Relaxed structures: BaPt2Zn2

One point defect at a time was put into BaPt2Zn2: Ba vacancy; Pt interstitial; H interstitial. The perfect cell has 25 atoms. Its lattice was held, and the atoms relaxed.

A neutral Ba vacancy in BaPt2Zn2 (I4/mmm), 25-atom cell, relaxed in r2SCAN:
{"group": "I4/m", "cell": {"a": 9.765, "c": 10.959}, "sites": [["Ba", "8h", 0.1045, 0.6976, 0.5], ["Pt", "4e", 0, 0, 0.3788], ["Pt", "16i", 0.1056, 0.6961, 0.1234], ["Zn", "4d", 0, 0.5, 0.25], ["Zn", "16i", 0.0936, 0.194, 0.2433]]}

A neutral Ba vacancy in BaPt2Zn2 (I4/mmm), 25-atom cell, relaxed in PBEsol:
{"group": "I4/m", "cell": {"a": 9.647, "c": 10.924}, "sites": [["Ba", "8h", 0.104, 0.6977, 0.5], ["Pt", "4e", 0, 0, 0.38], ["Pt", "16i", 0.1059, 0.6959, 0.1217], ["Zn", "4d", 0, 0.5, 0.25], ["Zn", "16i", 0.0939, 0.1947, 0.2434]]}

A neutral Pt interstitial in BaPt2Zn2 (I4/mmm), 25-atom cell, relaxed in r2SCAN:
26
Lattice="-2.1836 -6.5509 5.4797 6.5509 -2.1836 -5.4797 2.1836 6.5509 5.4797" pbc="T T T"
Zn 6.568 0.02 -2.706
Zn 4.37 -2.219 -2.63
Pt 6.563 -2.115 -1.372
Ba 3.839 -4.364 0.019
Ba 4.367 0 0.021
Pt 2.112 -2.165 1.395
Pt 6.564 -2.115 1.413
Pt 2.17 2.115 1.413
Pt 6.623 2.165 1.395
Pt 2.184 -6.551 1.493
Zn 4.37 -2.222 2.669
Zn 2.164 -0.021 2.746
Zn 6.571 0.021 2.746
Zn 4.364 2.222 2.669
Zn 2.181 -4.332 2.85
Zn 0 -2.184 2.856
Pt 4.367 0 4.022
Pt -0.012 -4.436 4.108
Pt 4.439 -4.387 4.125
Pt 4.295 4.387 4.125
Ba -2.166 -6.518 5.499
Pt 0 -2.184 5.501
Ba 2.712 -2.187 5.499
Ba 2.166 2.151 5.499
Zn 0 -2.184 8.144
Zn 2.166 -0.02 8.254

A neutral Pt interstitial in BaPt2Zn2 (I4/mmm), 25-atom cell, relaxed in PBEsol:
26
Lattice="-2.1571 -6.4712 5.4622 6.4712 -2.1571 -5.4622 2.1571 6.4712 5.4622" pbc="T T T"
Zn 6.476 0.033 -2.716
Zn 4.311 -2.181 -2.628
Pt 6.482 -2.069 -1.35
Ba 3.789 -4.281 0.019
Ba 0.021 0.03 0.02
Ba 4.314 0 0.021
Pt 2.157 -6.471 1.425
Pt 2.075 -2.139 1.373
Pt 6.483 -2.069 1.392
Pt 2.145 2.069 1.392
Pt 6.553 2.139 1.373
Zn 4.311 -2.183 2.667
Zn 4.317 2.183 2.667
Zn 2.16 -4.29 2.834
Zn 2.149 -0.034 2.756
Zn 6.479 0.034 2.756
Zn 0 -2.157 2.855
Pt -0.011 -4.402 4.112
Pt 4.396 -4.333 4.129
Pt 4.314 0 4.072
Pt 4.233 4.333 4.129
Pt 0 -2.157 5.483
Ba 2.682 -2.19 5.481
Ba 2.136 2.127 5.482
Zn 0 -2.157 8.11
Zn 2.152 -0.033 8.208

A neutral H interstitial in BaPt2Zn2 (I4/mmm), 25-atom cell, relaxed in r2SCAN:
{"group": "I4/m", "cell": {"a": 9.765, "c": 10.959}, "sites": [["Ba", "2a", 0, 0, 0], ["Ba", "8h", 0.0935, 0.7096, 0.5], ["H", "2b", 0, 0, 0.5], ["Pt", "4e", 0, 0, 0.3381], ["Pt", "16i", 0.0955, 0.6989, 0.1217], ["Zn", "4d", 0, 0.5, 0.25], ["Zn", "16i", 0.1084, 0.2104, 0.2442]]}

A neutral H interstitial in BaPt2Zn2 (I4/mmm), 25-atom cell, relaxed in PBEsol:
{"group": "I4/m", "cell": {"a": 9.647, "c": 10.924}, "sites": [["Ba", "2a", 0, 0, 0], ["Ba", "8h", 0.0936, 0.7101, 0.5], ["H", "2b", 0, 0, 0.5], ["Pt", "4e", 0, 0, 0.3388], ["Pt", "16i", 0.0948, 0.6992, 0.1201], ["Zn", "4d", 0, 0.5, 0.25], ["Zn", "16i", 0.1091, 0.2113, 0.2442]]}
